Relaxed structures: Hf3ZrO8

In Hf3ZrO8, every Zr atom was replaced by Ti, Nb or Sn. Each began in the structure of Hf3ZrO8, and the atoms and the lattice relaxed within its symmetry.

Hf3ZrO8 (I-42m), relaxed in revPBE (SIESTA):
{"group": "I-42m", "cell": {"a": 5.128, "c": 10.603}, "sites": [["Hf", "2b", 0, 0, 0.5], ["Hf", "4d", 0, 0.5, 0.25], ["O", "8i", 0.2487, 0.2487, 0.6541], ["O", "8i", 0.2493, 0.2493, 0.4034], ["Zr", "2a", 0, 0, 0]]}

Hf3TiO8 (I-42m), relaxed in revPBE (SIESTA):
{"group": "I-42m", "cell": {"a": 5.072, "c": 10.573}, "sites": [["Hf", "2b", 0, 0, 0.5], ["Hf", "4d", 0, 0.5, 0.25], ["O", "8i", 0.2072, 0.2072, 0.6584], ["O", "8i", 0.2241, 0.2241, 0.9096], ["Ti", "2a", 0, 0, 0]]}

Hf3NbO8 (I-42m), relaxed in PBE (VASP):
{"group": "I-42m", "cell": {"a": 5.075, "c": 10.41}, "sites": [["Hf", "2b", 0, 0, 0.5], ["Hf", "4d", 0, 0.5, 0.25], ["Nb", "2a", 0, 0, 0], ["O", "8i", 0.2294, 0.2294, 0.653], ["O", "8i", 0.2396, 0.2396, 0.9039]]}

Hf3NbO8 (I-42m), relaxed in revPBE (SIESTA):
{"group": "I-42m", "cell": {"a": 5.116, "c": 10.531}, "sites": [["Hf", "2b", 0, 0, 0.5], ["Hf", "4d", 0, 0.5, 0.25], ["Nb", "2a", 0, 0, 0], ["O", "8i", 0.2281, 0.2281, 0.6538], ["O", "8i", 0.2389, 0.2389, 0.9046]]}

Hf3SnO8 (I-42m), relaxed in revPBE (SIESTA):
{"group": "I-42m", "cell": {"a": 5.139, "c": 10.67}, "sites": [["Hf", "2b", 0, 0, 0.5], ["Hf", "4d", 0, 0.5, 0.25], ["O", "8i", 0.2226, 0.2226, 0.6566], ["O", "8i", 0.241, 0.241, 0.9031], ["Sn", "2a", 0, 0, 0]]}

Hf3TiO8 (I-42m), held on the lattice of Hf3ZrO8, relaxed in PBE (VASP):
{"group": "I-42m", "cell": {"a": 5.087, "c": 10.484}, "sites": [["Hf", "2b", 0, 0, 0.5], ["Hf", "4d", 0, 0.5, 0.25], ["O", "8i", 0.206, 0.206, 0.6592], ["O", "8i", 0.2245, 0.2245, 0.91], ["Ti", "2a", 0, 0, 0]]}

Hf3TiO8 (I-42m), held on the lattice of Hf3ZrO8, relaxed in revPBE (SIESTA):
{"group": "I-42m", "cell": {"a": 5.128, "c": 10.598}, "sites": [["Hf", "2b", 0, 0, 0.5], ["Hf", "4d", 0, 0.5, 0.25], ["O", "8i", 0.2055, 0.2055, 0.6598], ["O", "8i", 0.2239, 0.2239, 0.9109], ["Ti", "2a", 0, 0, 0]]}
